Relaxed structures: AgO

In AgO, every Ag atom was replaced by Cu or Au. Each began in the structure of AgO, and the atoms and the lattice relaxed within its symmetry.

AgO (P42/mmc), relaxed in BLYP (VASP):
{"group": "P4_2/mmc", "cell": {"a": 3.348, "c": 5.634}, "sites": [["Ag", "2c", 0, 0.5, 0], ["O", "2e", 0, 0, 0.25]]}

AgO (P42/mmc), relaxed in BEEF-vdW (VASP):
{"group": "P4_2/mmc", "cell": {"a": 3.313, "c": 5.644}, "sites": [["Ag", "2c", 0, 0.5, 0], ["O", "2e", 0, 0, 0.25]]}

AgO (P42/mmc), relaxed in r2SCAN+D4 (VASP):
{"group": "P4_2/mmc", "cell": {"a": 3.216, "c": 5.551}, "sites": [["Ag", "2c", 0, 0.5, 0], ["O", "2e", 0, 0, 0.25]]}

AgO (P42/mmc), relaxed in vdW-DF (SIESTA):
{"group": "P4_2/mmc", "cell": {"a": 3.356, "c": 5.71}, "sites": [["Ag", "2c", 0, 0.5, 0], ["O", "2e", 0, 0, 0.25]]}

CuO (P42/mmc), relaxed in BLYP (VASP):
{"group": "P4_2/mmc", "cell": {"a": 2.998, "c": 5.21}, "sites": [["Cu", "2c", 0, 0.5, 0], ["O", "2e", 0, 0, 0.25]]}

CuO (P42/mmc), relaxed in BEEF-vdW (VASP):
{"group": "P4_2/mmc", "cell": {"a": 2.972, "c": 5.203}, "sites": [["Cu", "2c", 0, 0.5, 0], ["O", "2e", 0, 0, 0.25]]}

CuO (P42/mmc), relaxed in r2SCAN+D4 (VASP):
{"group": "P4_2/mmc", "cell": {"a": 2.888, "c": 5.128}, "sites": [["Cu", "2c", 0, 0.5, 0], ["O", "2e", 0, 0, 0.25]]}

CuO (P42/mmc), relaxed in vdW-DF (SIESTA):
{"group": "P4_2/mmc", "cell": {"a": 2.999, "c": 5.27}, "sites": [["Cu", "2c", 0, 0.5, 0], ["O", "2e", 0, 0, 0.25]]}

AuO (P42/mmc), unstable to distortion according to a learned potential, relaxed in BLYP (VASP):
{"group": "P4_2/mmc", "cell": {"a": 3.454, "c": 5.507}, "sites": [["Au", "2c", 0, 0.5, 0], ["O", "2e", 0, 0, 0.25]]}

AuO (P42/mmc), unstable to distortion according to a learned potential, relaxed in BEEF-vdW (VASP):
{"group": "P4_2/mmc", "cell": {"a": 3.412, "c": 5.489}, "sites": [["Au", "2c", 0, 0.5, 0], ["O", "2e", 0, 0, 0.25]]}

AuO (P42/mmc), unstable to distortion according to a learned potential, relaxed in r2SCAN+D4 (VASP):
{"group": "P4_2/mmc", "cell": {"a": 3.35, "c": 5.351}, "sites": [["Au", "2c", 0, 0.5, 0], ["O", "2e", 0, 0, 0.25]]}

AuO (P42/mmc), unstable to distortion according to a learned potential, relaxed in HSE06 (our DFT code):
{"group": "P4_2/mmc", "cell": {"a": 3.383, "c": 5.268}, "sites": [["Au", "2c", 0, 0.5, 0], ["O", "2e", 0, 0, 0.25]]}

AuO (P42/mmc), unstable to distortion according to a learned potential, relaxed in vdW-DF (SIESTA):
{"group": "P4_2/mmc", "cell": {"a": 3.446, "c": 5.533}, "sites": [["Au", "2c", 0, 0.5, 0], ["O", "2e", 0, 0, 0.25]]}

CuO (P42/mmc), held on the lattice of AgO, relaxed in BLYP (VASP):
{"group": "P4_2/mmc", "cell": {"a": 3.348, "c": 5.634}, "sites": [["Cu", "2c", 0, 0.5, 0], ["O", "2e", 0, 0, 0.25]]}

CuO (P42/mmc), held on the lattice of AgO, relaxed in BEEF-vdW (VASP):
{"group": "P4_2/mmc", "cell": {"a": 3.313, "c": 5.644}, "sites": [["Cu", "2c", 0, 0.5, 0], ["O", "2e", 0, 0, 0.25]]}

CuO (P42/mmc), held on the lattice of AgO, relaxed in r2SCAN+D4 (VASP):
{"group": "P4_2/mmc", "cell": {"a": 3.216, "c": 5.551}, "sites": [["Cu", "2c", 0, 0.5, 0], ["O", "2e", 0, 0, 0.25]]}

CuO (P42/mmc), held on the lattice of AgO, relaxed in HSE06 (our DFT code):
{"group": "P4_2/mmc", "cell": {"a": 3.259, "c": 5.494}, "sites": [["Cu", "2c", 0, 0.5, 0], ["O", "2e", 0, 0, 0.25]]}

CuO (P42/mmc), held on the lattice of AgO, relaxed in vdW-DF (SIESTA):
{"group": "P4_2/mmc", "cell": {"a": 3.356, "c": 5.709}, "sites": [["Cu", "2c", 0, 0.5, 0], ["O", "2e", 0, 0, 0.25]]}
